Crystal record: KAu2AsO4 (I-42m)

This crystal was built from KAg2AsO4 (I222) by replacing Ag by Na, then replacing Na by Au.

How was it computed?
The geometry is from r2SCAN (VASP, 520 eV cutoff) under symmetry constraints. Values from PBEsol (Quantum ESPRESSO), the machine-learned potential SevenNet-0 and optB86b-vdW (VASP) follow a separate relaxation.

Computing times, on virtual CPUs of a shared Intel Xeon server
Method | k-points | One run
r2SCAN (VASP) | 8×8×8 | not given
r2SCAN (GPAW) | 8×8×8 | 3 min on 8 CPUs
PBEsol (Quantum ESPRESSO) | 8×8×8 | not given
optB86b-vdW (VASP) | 8×8×8 | not given
SCAN (VASP) | 8×8×8 | not given
HSE06 (VASP) | 5×5×5 | not given
SevenNet-0 | n/a | under 1 s on 1 CPU
One run is the wall time to compute the 8-atom cell from scratch, at fixed geometry with those k-points, plus any analysis of its bands, orbitals and charges, which differs between methods.

A machine-learned potential finds that this structure, once disturbed, distorts and gains at least 152 meV per atom. The density of states is a broadened average over interpolated bands, and can be 20% or more from the value at the Fermi level itself.

Where are the atoms?
The crystal is tetragonal (I-42m). Its primitive cell in extended XYZ format, in Å:
8
Lattice="-3.0252 3.0252 3.3641 3.0252 -3.0252 3.3641 3.0252 3.0252 -3.3641" pbc="T T T"
O 0.993 0.993 2.371
O 2.032 2.032 -0.993
O 0.993 -0.993 4.357
O -0.993 0.993 4.357
K 0 0 0
As 0 0 3.364
Au 0 3.025 1.682
Au 3.025 0 1.682

What is known of its stability?
At 0 K, SevenNet-0 finds it unstable, with imaginary vibration at the zone centre (down to 83i cm⁻¹).

What does the calculation predict?
Formation energy (eV/atom): r2SCAN gives −0.827, PBEsol gives −0.696, SevenNet-0 gives −0.793
Volume per atom (Å³): r2SCAN gives 15.39, PBEsol gives 14.95, SevenNet-0 gives 16.33, optB86b-vdW gives 15.36
Density of states within 0.4 eV of E_F (states/eV per atom): r2SCAN gives 0.18, PBEsol gives 0.23, optB86b-vdW gives 0.23

It has no band gap in r2SCAN, and the states at the Fermi level are mainly Au d and O p.